Relaxed structures: GeBiSb3Te7

Biaxial strain was applied to GeBiSb3Te7 in the (0001) plane. Positive strain is tensile. The atoms and the rest of the lattice relaxed, so that the only stress is the imposed one.

GeBiSb3Te7 (P3m1), relaxed in rev-vdW-DF2 (VASP):
{"group": "P3m1", "cell": {"a": 4.325, "c": 23.741}, "sites": [["Bi", "1b", "1/3", "2/3", 0.3437], ["Ge", "1a", 0, 0, 0.5031], ["Sb", "1b", "1/3", "2/3", 0.0817], ["Sb", "1c", "2/3", "1/3", 0.6576], ["Sb", "1c", "2/3", "1/3", 0.9152], ["Te", "1a", 0, 0, 0.2683], ["Te", "1a", 0, 0, 0.7297], ["Te", "1a", 0, 0, 0.9983], ["Te", "1b", "1/3", "2/3", 0.5735], ["Te", "1b", "1/3", "2/3", 0.8427], ["Te", "1c", "2/3", "1/3", 0.154], ["Te", "1c", "2/3", "1/3", 0.4323]]}

GeBiSb3Te7 (P3m1), +1% biaxial strain in the (0001) plane, relaxed in rev-vdW-DF2 (VASP):
{"group": "P3m1", "cell": {"a": 4.368, "c": 23.483}, "sites": [["Bi", "1b", "1/3", "2/3", 0.3433], ["Ge", "1a", 0, 0, 0.5031], ["Sb", "1b", "1/3", "2/3", 0.0819], ["Sb", "1c", "2/3", "1/3", 0.658], ["Sb", "1c", "2/3", "1/3", 0.915], ["Te", "1a", 0, 0, 0.2679], ["Te", "1a", 0, 0, 0.7301], ["Te", "1a", 0, 0, 0.9983], ["Te", "1b", "1/3", "2/3", 0.5737], ["Te", "1b", "1/3", "2/3", 0.8425], ["Te", "1c", "2/3", "1/3", 0.1542], ["Te", "1c", "2/3", "1/3", 0.4321]]}

GeBiSb3Te7 (P3m1), +2% biaxial strain in the (0001) plane, relaxed in rev-vdW-DF2 (VASP):
{"group": "P3m1", "cell": {"a": 4.411, "c": 23.225}, "sites": [["Bi", "1b", "1/3", "2/3", 0.3429], ["Ge", "1a", 0, 0, 0.5031], ["Sb", "1b", "1/3", "2/3", 0.082], ["Sb", "1c", "2/3", "1/3", 0.6584], ["Sb", "1c", "2/3", "1/3", 0.9149], ["Te", "1a", 0, 0, 0.2675], ["Te", "1a", 0, 0, 0.7304], ["Te", "1a", 0, 0, 0.9983], ["Te", "1b", "1/3", "2/3", 0.5738], ["Te", "1b", "1/3", "2/3", 0.8424], ["Te", "1c", "2/3", "1/3", 0.1543], ["Te", "1c", "2/3", "1/3", 0.4318]]}

GeBiSb3Te7 (P3m1), +3% biaxial strain in the (0001) plane, relaxed in rev-vdW-DF2 (VASP):
{"group": "P3m1", "cell": {"a": 4.455, "c": 22.98}, "sites": [["Bi", "1b", "1/3", "2/3", 0.3426], ["Ge", "1a", 0, 0, 0.5032], ["Sb", "1b", "1/3", "2/3", 0.0821], ["Sb", "1c", "2/3", "1/3", 0.6587], ["Sb", "1c", "2/3", "1/3", 0.9147], ["Te", "1a", 0, 0, 0.2673], ["Te", "1a", 0, 0, 0.7307], ["Te", "1a", 0, 0, 0.9982], ["Te", "1b", "1/3", "2/3", 0.574], ["Te", "1b", "1/3", "2/3", 0.8423], ["Te", "1c", "2/3", "1/3", 0.1544], ["Te", "1c", "2/3", "1/3", 0.4316]]}

GeBiSb3Te7 (P3m1), +3% biaxial strain in the (0001) plane, other dimensions held, relaxed in rev-vdW-DF2 (VASP):
{"group": "P3m1", "cell": {"a": 4.455, "c": 23.737}, "sites": [["Bi", "1b", "1/3", "2/3", 0.3451], ["Ge", "1a", 0, 0, 0.5033], ["Sb", "1b", "1/3", "2/3", 0.0804], ["Sb", "1c", "2/3", "1/3", 0.6565], ["Sb", "1c", "2/3", "1/3", 0.9159], ["Te", "1a", 0, 0, 0.2719], ["Te", "1a", 0, 0, 0.7267], ["Te", "1a", 0, 0, 0.998], ["Te", "1b", "1/3", "2/3", 0.5732], ["Te", "1b", "1/3", "2/3", 0.8452], ["Te", "1c", "2/3", "1/3", 0.1509], ["Te", "1c", "2/3", "1/3", 0.4328]]}
